Relaxed structures: IrRhNiAl3

In IrRhNiAl3, a fraction x of the Ir atoms was replaced by Pt. Every composition used one cell of 12 atoms with 2 of these sites, and the atoms and the lattice relaxed.

PtRhNiAl3 (P4mm), relaxed in PBE (VASP):
{"group": "P4mm", "cell": {"a": 2.963, "c": 9.208}, "sites": [["Al", "1b", 0.5, 0.5, 0.1576], ["Al", "1b", 0.5, 0.5, 0.5183], ["Al", "1b", 0.5, 0.5, 0.8236], ["Ni", "1a", 0, 0, 0.6712], ["Pt", "1a", 0, 0, 0.3362], ["Rh", "1a", 0, 0, 0.9931]]}
